Computed properties of KGeF2Cl (P21/m)

The starting structure is a calculated one, made by putting other elements into a structure from the Materials Project or the Crystallography Open Database and relaxing it with the learned potential PET-OMat.

We optimised the atoms and lattice with plane-wave HSE06 in our DFT code, keeping the symmetry. For comparison we relaxed it with r2SCAN (our DFT code) and the machine-learned potential SevenNet-l3i5.

Computing times, on virtual CPUs of a shared AMD EPYC server
Method | k-points | One run
HSE06 (our DFT code) | 5×4×4 | 76 s on 2 CPUs
HSE06 (VASP) | 3×3×3 | not given
r2SCAN (our DFT code) | 5×4×4 | 67 s on 1 CPU
r2SCAN+D3(BJ) (our DFT code) | 5×4×4 | 35 s on 1 CPU
HISS (our DFT code) | 3×2×2 | 49 s on 1 CPU
SevenNet-l3i5 | n/a | under 1 s on 1 CPU
One run is the wall time to compute the 10-atom cell from scratch, at fixed geometry with those k-points, plus any analysis of its bands, orbitals and charges, which differs between methods. Semilocal runs correct the energies, forces and stresses of HSE06 (VASP) for a coarse k-mesh, and a single run's time leaves them out.

The crystal is monoclinic (P21/m). Its primitive cell in extended XYZ format, in Å:
10
Lattice="5.6753 0 -0.0519 0 6.0355 0 -2.1364 0 6.9645" pbc="T T T"
F 0.065 0.211 4.69
F 3.473 5.824 2.223
F 3.473 3.229 2.223
F 0.065 2.806 4.69
Cl 2.669 1.509 5.766
Cl 0.87 4.527 1.147
K -0.07 1.509 2.256
K 3.608 4.527 4.657
Ge 0.288 1.509 5.96
Ge 3.251 4.527 0.953

K has 4 F at 2.74 to 2.76 Å; Ge has 1 Cl at 2.39 and 2 F at 1.83 Å.

At 0 K, PBEsol in our DFT code finds no imaginary vibration at the zone centre.

Property | Method and value
Band gap (eV) | HSE06 gives 4.73, r2SCAN gives 4.07
Formation energy (eV/atom) | HSE06 gives −2.147, r2SCAN gives −2.245, SevenNet-l3i5 gives −2.136
Volume per atom (Å³) | HSE06 gives 23.79, r2SCAN gives 22.25, SevenNet-l3i5 gives 23.02
Bulk modulus (GPa) | SevenNet-l3i5 gives 10
Shear modulus (GPa) | SevenNet-l3i5 gives 5
Debye temperature from elasticity (K) | SevenNet-l3i5 gives 163

In HSE06 the gap is nearly direct.